Crystal record: ZrPt5 (Cmmm)

This crystal was built from TiIr5 (Cmmm) by replacing Ir by Ru, then replacing Ru by Pt, then replacing Ti by Zr.

The geometry is from r2SCAN (our DFT code, 500 eV cutoff) under symmetry constraints. Values from the hybrid HSEsol (our DFT code), PBEsol (our DFT code) and the machine-learned potential SevenNet-0 follow a separate relaxation.

Computing times, on virtual CPUs of a shared AMD EPYC server
Method | k-points | One run
r2SCAN (our DFT code) | 10×10×9 | 78 s on 1 CPU
PBEsol (our DFT code) | 10×10×9 | 54 s on 1 CPU
MS-B86bl (VASP) | 10×10×9 | not given
r2SCAN (our DFT code, second run) | 10×10×9 | 48 s on 1 CPU
HSEsol (our DFT code) | 8×8×7 | 46 s on 6 CPUs
SevenNet-0 | n/a | under 1 s on 1 CPU
One run is the wall time to compute the 6-atom cell from scratch, at fixed geometry with those k-points, plus any analysis of its bands, orbitals and charges, which differs between methods.

HSEsol tends to make a metal's bands too wide and its moments too large, so a GGA is often nearer to measurement. HSEsol is HSE06's screened hybrid on PBEsol in place of PBE. The density of states is a broadened average over interpolated bands, and can be 20% or more from the value at the Fermi level itself.

The crystal is orthorhombic (Cmmm). Its primitive cell in extended XYZ format, in Å:
6
Lattice="1.9791 -6.0299 0 1.9791 6.0299 0 0 0 4.0215" pbc="T T T"
Zr 0 0 0
Pt 1.979 0 2.011
Pt 1.979 -1.951 0
Pt 1.979 1.951 0
Pt 1.979 -4.002 2.011
Pt 1.979 4.002 2.011

Property | r2SCAN | HSEsol | PBEsol | SevenNet-0
Formation energy (eV/atom) | −0.764 | n/a | −0.719 | −0.674
Volume per atom (Å³) | 16.00 | 15.49 | 15.69 | 16.43
Bulk modulus (GPa) | n/a | n/a | 255 | 204
Density of states at E_F (states/eV per atom) | 0.69 | 0.50 | 0.74 | n/a
Shear modulus (GPa) | n/a | n/a | 94 | 34
Debye temperature from elasticity (K) | n/a | n/a | 298 | 183
Highest phonon at Γ (cm⁻¹) | 203 | n/a | 209 | 150

It has no band gap in r2SCAN, and the states at the Fermi level are mainly Pt d. It has none in HSEsol either.

At 0 K, r2SCAN finds no imaginary vibration at the zone centre.